Relaxed structures: W2MoS6

In W2MoS6, one S atom in 24 (site 5 of 6) was replaced by N, Cl or As. All runs used one cell of 36 atoms, in which the atoms and the lattice relaxed.

W2MoS6 (P1), relaxed in r2SCAN+D3(BJ):
36
Lattice="4.7614 1.5855 6.7231 -7.6849 4.7549 -0.1643 -2.9244 -6.3407 6.5587" pbc="T T T"
S -0.734 1.585 1.638
S -4.29 1.585 1.916
W -6.089 3.17 2.069
S -6.828 1.585 3.715
S 0.857 0 3.879
S -2.698 -3.171 4.161
S -2.698 0 4.161
S -2.697 3.17 4.161
Mo -4.497 -1.585 4.316
Mo -4.497 1.585 4.316
Mo -4.496 4.755 4.316
S -5.24 -3.17 5.961
S -5.24 0 5.961
S -5.24 3.17 5.961
S 2.445 1.585 6.125
S -8.801 -0.001 6.231
S -1.116 -1.585 6.396
S -1.116 1.585 6.396
S -1.115 4.755 6.396
W -2.918 -3.17 6.546
W -2.918 0 6.546
W -2.918 3.17 6.546
S -3.658 -1.585 8.196
S -3.658 1.585 8.196
S 4.028 0 8.361
S -7.214 -1.586 8.475
S 0.471 -3.17 8.639
S 0.471 0 8.639
W -1.328 -4.755 8.792
W -1.328 -1.585 8.792
W -1.328 1.585 8.792
S -2.067 -3.17 10.438
S -2.067 0 10.438
S -5.622 0 10.72
Mo 0.264 -3.17 11.039
W -5.842 0 13.105

W2MoS6 (P1), relaxed in rVV10:
36
Lattice="4.8318 1.6091 6.823 -7.7457 4.8247 -0.204 -2.916 -6.4355 6.6196" pbc="T T T"
S -0.745 -1.608 1.662
S -0.745 1.609 1.662
S -4.3 1.607 1.908
W -6.126 3.216 2.063
S -6.877 1.608 3.733
S 0.869 0 3.937
S -2.686 -3.218 4.186
S -2.685 -0.001 4.186
S -2.685 3.216 4.185
Mo -4.511 -1.609 4.344
Mo -4.51 1.608 4.344
Mo -4.51 4.825 4.343
S -5.266 -3.218 6.012
S -5.266 -0.001 6.012
S -5.265 3.217 6.012
S 2.481 1.609 6.216
S -8.826 -0.002 6.25
S -1.08 -1.61 6.454
S -1.08 1.608 6.454
S -1.079 4.825 6.454
W -2.91 -3.218 6.606
W -2.91 -0.001 6.606
W -2.909 3.217 6.606
S -3.66 -1.609 8.281
S -3.66 1.608 8.281
S -7.216 -1.611 8.528
S 0.53 -3.218 8.732
S 0.531 -0.001 8.731
W -1.296 -4.827 8.886
W -1.295 -1.609 8.886
W -1.295 1.608 8.886
S -2.046 -3.218 10.556
S -2.046 0 10.556
S -5.6 -0.002 10.805
Mo 0.32 -3.218 11.167
W -5.824 -0.001 13.226

N substituting for S (site 5 of 6) in W2MoS6 (P1), 1 in 24, relaxed in r2SCAN+D3(BJ):
36
Lattice="4.7608 1.5827 6.7024 -7.6483 4.7444 -0.1886 -2.8877 -6.325 6.5118" pbc="T T T"
S -8.359 3.171 1.431
S -4.234 1.594 1.869
W -6.031 3.172 2.02
S -6.762 1.584 3.66
S 0.886 0.002 3.855
S -2.656 -3.212 4.11
S -2.639 -0.002 4.106
S -2.652 3.215 4.112
Mo -4.442 -1.588 4.265
Mo -4.436 1.591 4.264
Mo -4.445 4.827 4.318
S -5.189 -3.169 5.903
S -5.175 0.002 5.905
S -5.183 3.17 5.904
S -8.744 -0.025 6.116
S 2.329 1.582 6.188
S -1.056 -1.591 6.334
S -1.061 1.586 6.329
S -1.092 4.777 6.31
W -2.867 -3.164 6.49
W -2.855 -0.002 6.489
W -2.864 3.166 6.492
S -3.607 -4.749 8.131
S -3.598 -1.576 8.142
S -3.597 1.576 8.142
S -7.112 -1.558 8.414
S 0.537 -3.187 8.605
S 0.529 -0.009 8.576
W -1.277 -4.745 8.716
W -1.267 -1.587 8.727
W -1.264 1.583 8.722
S -2.006 -3.165 10.367
S -2.009 0 10.363
Mo 0.314 -3.243 11.023
N -5.994 0.003 10.956
W 1.817 -4.74 13.128

N substituting for S (site 5 of 6) in W2MoS6 (P1), 1 in 24, relaxed in rVV10:
36
Lattice="4.8313 1.606 6.8013 -7.7148 4.814 -0.2244 -2.8844 -6.4187 6.5752" pbc="T T T"
S -0.721 -1.595 1.644
S -0.728 1.599 1.643
S -4.25 1.616 1.864
W -6.073 3.219 2.016
S -6.816 1.608 3.681
S 0.901 0.003 3.911
S -2.65 -3.259 4.138
S -2.633 -0.002 4.134
S -2.644 3.261 4.14
Mo -4.463 -1.612 4.297
Mo -4.455 1.614 4.295
Mo -4.462 4.898 4.348
S -5.22 -3.216 5.957
S -5.207 0.002 5.959
S -5.213 3.217 5.957
S -8.779 -0.025 6.139
S 2.363 1.606 6.279
S -1.026 -1.614 6.394
S -1.032 1.609 6.39
S -1.06 4.846 6.369
W -2.864 -3.211 6.552
W -2.853 -0.002 6.552
W -2.86 3.212 6.555
S -3.607 -1.6 8.231
S -3.606 1.598 8.231
S -7.122 -1.582 8.471
S 0.593 -3.233 8.698
S 0.582 -0.009 8.671
W -1.248 -4.815 8.811
W -1.24 -1.611 8.823
W -1.238 1.606 8.819
S -1.989 -3.213 10.487
S -1.995 -0.001 10.484
N -5.995 0.003 11.056
Mo 0.366 -3.291 11.151
W 1.892 -4.81 13.287

Cl substituting for S (site 5 of 6) in W2MoS6 (P1), 1 in 24, spin-polarized, relaxed in r2SCAN+D3(BJ):
36
Lattice="4.7689 1.589 6.722 -7.7019 4.7657 -0.161 -2.9346 -6.3562 6.5619" pbc="T T T"
S -0.737 -1.574 1.633
S -0.73 1.572 1.638
S -4.309 1.582 1.921
W -6.108 3.17 2.07
S -6.846 1.587 3.719
S 0.85 -0.007 3.875
S -2.697 -3.158 4.164
S -2.714 -0.001 4.166
S -2.698 3.155 4.162
Mo -4.509 -1.587 4.325
Mo -4.509 1.586 4.324
Mo -4.524 4.695 4.331
S -5.271 -3.162 5.975
S -5.255 0 5.968
S -5.272 3.16 5.974
S 2.481 1.59 6.082
S -8.822 0.004 6.25
W -10.612 -1.59 6.397
S -1.135 -1.591 6.399
S -1.132 1.59 6.4
S -1.122 4.758 6.401
W -2.935 -3.186 6.547
W -2.933 0 6.55
W -2.935 3.182 6.544
S -3.67 -1.592 8.197
S -3.667 1.592 8.197
S -7.249 -1.606 8.492
S 0.457 0.002 8.642
S 0.452 -3.161 8.651
W -1.335 -4.766 8.801
W -1.343 -1.584 8.795
W -1.339 1.589 8.796
S -2.085 -3.174 10.439
S -2.075 0.002 10.442
Cl -5.519 -0.001 10.668
Mo 0.244 -3.108 11.052

Cl substituting for S (site 5 of 6) in W2MoS6 (P1), 1 in 24, spin-polarized, relaxed in rVV10:
36
Lattice="4.838 1.6115 6.82 -7.7605 4.8337 -0.201 -2.9239 -6.4468 6.6199" pbc="T T T"
S -0.75 -1.597 1.66
S -0.741 1.596 1.665
S -4.317 1.606 1.91
W -6.144 3.216 2.063
S -6.894 1.609 3.736
S 0.861 -0.008 3.936
S -2.684 -3.207 4.185
S -2.7 -0.001 4.187
S -2.685 3.204 4.183
Mo -4.521 -1.611 4.349
Mo -4.522 1.61 4.349
Mo -4.537 4.766 4.358
S -5.297 -3.209 6.023
S -5.279 -0.001 6.016
S -5.298 3.206 6.023
S 2.518 1.613 6.174
S -8.842 0.004 6.269
W -10.659 -1.613 6.418
S -1.099 -1.616 6.452
S -1.096 1.614 6.453
S -1.084 4.826 6.456
W -2.928 -3.233 6.602
W -2.922 0 6.606
W -2.928 3.229 6.6
S -3.672 -1.615 8.278
S -3.669 1.615 8.278
S -7.246 -1.627 8.543
S 0.515 -3.207 8.741
S 0.518 0.002 8.728
W -1.299 -4.833 8.898
W -1.309 -1.607 8.884
W -1.305 1.612 8.886
S -2.064 -3.217 10.557
S -2.053 0.002 10.556
Cl -5.479 -0.001 10.745
Mo 0.298 -3.157 11.175

As substituting for S (site 5 of 6) in W2MoS6 (P1), 1 in 24, relaxed in r2SCAN+D3(BJ):
36
Lattice="4.7916 1.593 6.7482 -7.6344 4.775 -0.2345 -2.8443 -6.3675 6.5127" pbc="T T T"
S -0.725 1.6 1.632
S -4.243 1.587 1.872
W -6.038 3.178 2.011
S -6.764 1.592 3.659
S 0.868 0.005 3.876
S -2.636 -3.179 4.117
S -2.637 0 4.125
S -2.636 3.178 4.117
Mo -4.434 -1.588 4.275
Mo -4.433 1.587 4.274
Mo -4.432 4.763 4.252
S -5.157 -3.181 5.916
S -5.165 0.001 5.918
S -5.155 3.181 5.914
S -8.677 0.004 6.121
S 2.5 1.592 6.121
W -10.462 -1.593 6.27
S -1.041 -1.585 6.364
S -1.038 1.586 6.368
S -1.038 4.771 6.363
W -2.837 -3.178 6.503
W -2.844 0.001 6.513
W -2.834 3.179 6.505
S -3.574 -1.592 8.152
S -3.57 1.594 8.155
S -7.091 -1.596 8.37
S 4.066 -0.007 8.381
S 0.546 -3.177 8.607
S 0.549 0.001 8.621
W -1.244 -4.771 8.749
W -1.251 -1.587 8.761
W -1.246 1.59 8.767
S -1.977 -3.187 10.394
S -1.973 0 10.409
As -5.337 0.001 10.513
Mo 0.358 -3.169 11.003

As substituting for S (site 5 of 6) in W2MoS6 (P1), 1 in 24, relaxed in rVV10:
36
Lattice="4.8639 1.6172 6.8484 -7.7149 4.8455 -0.2622 -2.854 -6.4633 6.5856" pbc="T T T"
S -0.739 1.626 1.658
S -4.273 1.612 1.875
W -6.097 3.225 2.019
S -6.831 1.613 3.69
S 0.877 0.005 3.936
S -2.642 -3.229 4.154
S -2.641 0 4.16
S -2.643 3.227 4.154
Mo -4.464 -1.612 4.314
Mo -4.465 1.61 4.313
Mo -4.468 4.833 4.293
S -5.201 -3.226 5.979
S -5.206 -0.001 5.982
S -5.199 3.226 5.979
S -8.741 0 6.166
S 2.536 1.617 6.212
W -10.556 -1.618 6.317
S -1.021 -1.611 6.433
S -1.018 1.611 6.437
S -1.022 4.843 6.434
W -2.846 -3.226 6.575
W -2.85 0.001 6.583
W -2.843 3.226 6.577
S -3.591 -1.615 8.247
S -3.586 1.617 8.25
S -7.134 -1.62 8.449
S 4.124 -0.009 8.507
S 0.586 -3.227 8.713
S 0.593 -0.001 8.724
W -1.233 -4.842 8.857
W -1.235 -1.612 8.867
W -1.228 1.613 8.872
S -1.975 -3.232 10.525
S -1.965 0 10.539
As -5.343 -0.002 10.615
Mo 0.394 -3.217 11.144
